Relaxed structures: PtNi3SiGe3

Shear strain was applied to PtNi3SiGe3 between [100] and [010]. The strain is the decrease of the right angle between them, in hundredths of a radian. Indices refer to the conventional cell of the ordered crystal (Pm). Only the atoms relaxed in the strained cells.

PtNi3SiGe3 (Pm), relaxed in PBE (VASP):
{"group": "Pm", "cell": {"a": 5.415, "b": 3.526, "c": 5.952, "beta": 90.44}, "sites": [["Ge", "1a", 0.6968, 0, 0.0979], ["Ge", "1b", 0.3025, 0.5, 0.9259], ["Ge", "1b", 0.8282, 0.5, 0.5762], ["Ni", "1a", 0.0025, 0, 0.8095], ["Ni", "1b", 0.0009, 0.5, 0.2024], ["Ni", "1b", 0.4875, 0.5, 0.3069], ["Pt", "1a", 0.4962, 0, 0.6811], ["Si", "1a", 0.1854, 0, 0.4001]]}

PtNi3SiGe3 (Pm), +1.5% shear strain between [100] and [010], relaxed in PBE (VASP):
8
Lattice="5.4145 0.0406 0 0.0264 3.5259 0 -0.0459 -0.0003 5.9524" pbc="T T T"
Ge 3.769 0.029 0.582
Ni 0.009 1.761 1.205
Ni 2.639 1.785 1.827
Si 1.011 3.528 2.382
Ge 4.471 1.794 3.429
Pt 2.655 0.02 4.054
Ni -0.024 0.001 4.818
Ge 1.609 1.779 5.512

PtNi3SiGe3 (Pm), +3% shear strain between [100] and [010], relaxed in PBE (VASP):
8
Lattice="5.4145 0.0812 0 0.0529 3.5259 0 -0.0459 -0.0007 5.9524" pbc="T T T"
Ge 3.768 0.058 0.582
Ni 0.023 1.759 1.204
Ni 2.653 1.808 1.827
Si 1.036 3.531 2.383
Ge 4.485 1.826 3.429
Pt 2.654 0.041 4.054
Ni -0.024 0.001 4.818
Ge 1.624 1.795 5.513

PtNi3SiGe3 (Pm), +4.5% shear strain between [100] and [010], relaxed in PBE (VASP):
8
Lattice="5.4145 0.1218 0 0.0793 3.5259 0 -0.0459 -0.001 5.9524" pbc="T T T"
Ge 3.768 0.087 0.581
Ni 0.037 1.757 1.203
Ni 2.668 1.831 1.828
Si 1.059 3.532 2.385
Ge 4.499 1.858 3.427
Pt 2.653 0.061 4.053
Ni -0.025 0.002 4.817
Ge 1.639 1.812 5.515
